Relaxed structures: Co4PtNi2

Films of Co4PtNi2 with (11-20) faces were cut to different thicknesses. Each has the bulk's composition, and bare surfaces. The in-plane lattice was held at the bulk's, and all atoms relaxed.

Co4PtNi2 (R3m), spin-polarized, relaxed in PBEsol:
{"group": "R3m", "cell": {"a": 2.544, "c": 42.514}, "sites": [["Co", "3a", 0, 0, 0.2814], ["Co", "3a", 0, 0, 0.5693], ["Co", "3a", 0, 0, 0.7184], ["Co", "3a", 0, 0, 0.8566], ["Ni", "3a", 0, 0, 0.1439], ["Ni", "3a", 0, 0, 0.4304], ["Pt", "3a", 0, 0, 0]]}

The (11-20) surface of Co4PtNi2 (R3m), 3.8 Å film, spin-polarized, relaxed in r2SCAN:
21
Lattice="14.4269 0.0118 0 -0.4564 4.4033 0 0 0 15.5442" pbc="T T F"
Pt 14.192 2.234 6.348
Ni 10.24 0.36 6.647
Ni 8.064 1.563 6.648
Co 11.875 3.455 6.621
Co 2.071 0.994 6.65
Co 5.917 2.785 6.676
Co 3.748 4.069 6.685
Pt 14.396 0.028 7.772
Co 6.2 0.539 7.772
Co 12.158 1.31 7.772
Co 3.985 1.882 7.772
Ni 9.98 2.569 7.772
Co 1.752 3.182 7.772
Ni 7.873 3.745 7.772
Ni 10.24 0.36 8.897
Co 2.071 0.994 8.894
Ni 8.064 1.563 8.896
Co 5.917 2.785 8.868
Co 11.875 3.455 8.923
Co 3.748 4.069 8.859
Pt 14.192 2.234 9.196

The (11-20) surface of Co4PtNi2 (R3m), 3.8 Å film, spin-polarized, relaxed in PBEsol:
21
Lattice="14.2473 0 0 -0.4543 4.3831 0 0 0 15.5442" pbc="T T F"
Pt 14.011 2.206 6.383
Ni 10.117 0.329 6.646
Co 2.065 0.955 6.649
Ni 7.95 1.546 6.643
Co 5.837 2.8 6.673
Co 11.724 3.446 6.652
Co 3.695 4.058 6.672
Pt 14.24 0.011 7.772
Co 6.072 0.582 7.772
Co 11.999 1.296 7.772
Co 3.937 1.871 7.772
Ni 9.852 2.519 7.772
Co 1.783 3.137 7.772
Ni 7.743 3.738 7.772
Ni 10.117 0.329 8.898
Co 2.065 0.955 8.895
Ni 7.95 1.546 8.902
Co 5.837 2.8 8.871
Co 11.724 3.446 8.893
Co 3.695 4.058 8.873
Pt 14.011 2.206 9.161

The (11-20) surface of Co4PtNi2 (R3m), 5.1 Å film, spin-polarized, relaxed in r2SCAN:
28
Lattice="14.4269 0.0118 0 -0.4564 4.4033 0 0 0 16.8162" pbc="T T F"
Pt 14.181 2.204 6.293
Ni 10.233 0.346 6.703
Co 2.085 0.95 6.702
Ni 8.058 1.608 6.713
Co 11.874 3.467 6.71
Co 5.913 2.822 6.754
Co 3.769 4.063 6.76
Co 6.143 0.625 7.727
Co 12.152 1.301 7.689
Ni 9.983 2.56 7.75
Co 1.822 3.108 7.668
Ni 7.841 3.796 7.703
Pt -0.454 4.397 7.659
Co 3.966 1.86 7.751
Ni 10.211 0.359 9.066
Co 2.05 0.906 9.148
Ni 8.069 1.594 9.113
Co 5.915 2.827 9.089
Co 11.923 3.503 9.128
Co 3.738 4.062 9.065
Pt -0.226 2.195 9.158
Co 6.141 0.62 10.062
Co 12.102 1.266 10.107
Co 3.997 1.861 10.056
Ni 10.005 2.547 10.113
Co 1.857 3.152 10.114
Ni 7.83 3.81 10.103
Pt 13.953 4.406 10.523

The (11-20) surface of Co4PtNi2 (R3m), 6.4 Å film, spin-polarized, relaxed in r2SCAN:
35
Lattice="14.4269 0.0118 0 -0.4564 4.4033 0 0 0 18.0883" pbc="T T F"
Pt 14.177 2.213 6.31
Ni 10.218 0.322 6.709
Co 2.13 0.971 6.663
Ni 8.051 1.582 6.718
Co 5.913 2.826 6.747
Co 11.85 3.448 6.686
Co 3.781 4.08 6.75
Pt 0.004 0.001 7.606
Co 12.112 1.267 7.749
Co 1.83 3.153 7.699
Co 6.155 0.625 7.789
Co 3.989 1.884 7.808
Ni 9.972 2.537 7.78
Ni 7.843 3.787 7.778
Ni 10.228 0.342 9.044
Co 2.105 0.906 9.044
Ni 8.049 1.599 9.044
Pt 14.195 2.212 9.044
Co 5.919 2.871 9.044
Co 11.878 3.482 9.044
Co 3.728 4.065 9.044
Co 6.155 0.625 10.299
Co 12.112 1.267 10.339
Co 3.989 1.884 10.28
Ni 9.972 2.537 10.308
Ni 7.843 3.787 10.31
Co 1.83 3.153 10.389
Pt 0.004 0.001 10.482
Co 5.913 2.826 11.341
Co 3.781 4.08 11.338
Ni 10.218 0.322 11.38
Co 2.13 0.971 11.426
Ni 8.051 1.582 11.37
Co 11.85 3.448 11.403
Pt 14.177 2.213 11.778
